Relaxed structures: SrSnF4

In SrSnF4, every Sr atom was replaced by Ca, Ba or Pb. Each began in the structure of SrSnF4, and the atoms and the lattice relaxed within its symmetry.

CaSnF4 (R-3m), unstable to distortion according to a learned potential, relaxed in PBEsol (GPAW):
{"group": "R-3m", "cell": {"a": 3.973, "c": 19.421}, "sites": [["Ca", "3a", 0, 0, 0], ["F", "6c", 0, 0, 0.12], ["F", "6c", 0, 0, 0.3708], ["Sn", "3b", 0, 0, 0.5]]}

BaSnF4 (R-3m), unstable to distortion according to a learned potential, relaxed in PBEsol (GPAW):
{"group": "R-3m", "cell": {"a": 4.253, "c": 20.455}, "sites": [["Ba", "3a", 0, 0, 0], ["F", "6c", 0, 0, 0.1305], ["F", "6c", 0, 0, 0.3794], ["Sn", "3b", 0, 0, 0.5]]}

PbSnF4 (R-3m), unstable to distortion according to a learned potential, relaxed in PBEsol (GPAW):
{"group": "R-3m", "cell": {"a": 4.131, "c": 20.217}, "sites": [["F", "6c", 0, 0, 0.1266], ["F", "6c", 0, 0, 0.3766], ["Pb", "3a", 0, 0, 0], ["Sn", "3b", 0, 0, 0.5]]}

BaSnF4 (R-3m), held on the lattice of SrSnF4, relaxed in PBEsol (GPAW):
{"group": "R-3m", "cell": {"a": 4.094, "c": 19.915}, "sites": [["Ba", "3a", 0, 0, 0], ["F", "6c", 0, 0, 0.1304], ["F", "6c", 0, 0, 0.3798], ["Sn", "3b", 0, 0, 0.5]]}
